SrMgBr4 (R-3m)

SrMgBr4 was derived from CaMgI4 (R-3m; itself made from CaCl2 by substitution) by replacing Ca by Sr, then replacing I by Br.

The geometry is from PBE (VASP, 450 eV cutoff) under symmetry constraints. Single-point runs followed with the hybrid HSE06@PBE (GPAW) and MS2 (GPAW). Values from the machine-learned potential PET-MAD-S 1.6 follow a separate relaxation.

Computing times, on virtual CPUs of a shared server
Method | k-points | One run
PBE (VASP) | 5×5×5 | not given
MS2 (GPAW) | 5×5×5 | 6.7 min on 2 CPUs
HSE06@PBE (GPAW) | 3×3×3 | 1.9 min on 2 CPUs
PET-MAD-S 1.6 | n/a | under 1 s on 1 CPU
One run is the wall time to compute the 6-atom cell from scratch, at fixed geometry with those k-points, plus any analysis of its bands, orbitals and charges, which differs between methods.

A machine-learned potential finds that this structure, once disturbed, distorts and gains at least 148 meV per atom. The formation energy's elemental references include the Br2 molecule. In PBE, the valence edge lies off the points of symmetry and was only roughly located, which at times puts the hole mass 10% or more off.

The crystal is trigonal (R-3m). Its primitive cell in POSCAR format:
SrMgBr4
1.0
-5.3489 0 0
2.6744 -4.6323 0
2.6744 1.5441 7.4374
Mg Sr Br
1 1 4
Direct
0 0.5 0.5
0 0 0
0.763 0.3815 0.1444
0.2738 0.1369 0.4107
0.7262 0.8631 0.5893
0.237 0.6185 0.8556

Sr has 8 Br at 3.05 to 3.27 Å; Mg has 8 Br at 2.64 to 3.16 Å.

Property | Method and value
Band gap (eV) | PBE gives 2.60, HSE06@PBE gives 3.69, MS2 gives 3.29
Formation energy (eV/atom) | PBE gives −1.712, PET-MAD-S 1.6 gives −1.983
Volume per atom (Å³) | PBE gives 30.71, PET-MAD-S 1.6 gives 29.83
Harmonic-mean electron mass (m_e) | PBE gives 0.313
Harmonic-mean hole mass (m_e) | PBE gives 1.20
Mean electronic permittivity | PBE gives 3.66

In PBE the gap is indirect; the valence edge is mainly Br p; the conduction edge is mainly Mg s and Br s.

At 0 K, PBE finds it unstable, with imaginary vibration at the zone centre (down to 129i cm⁻¹).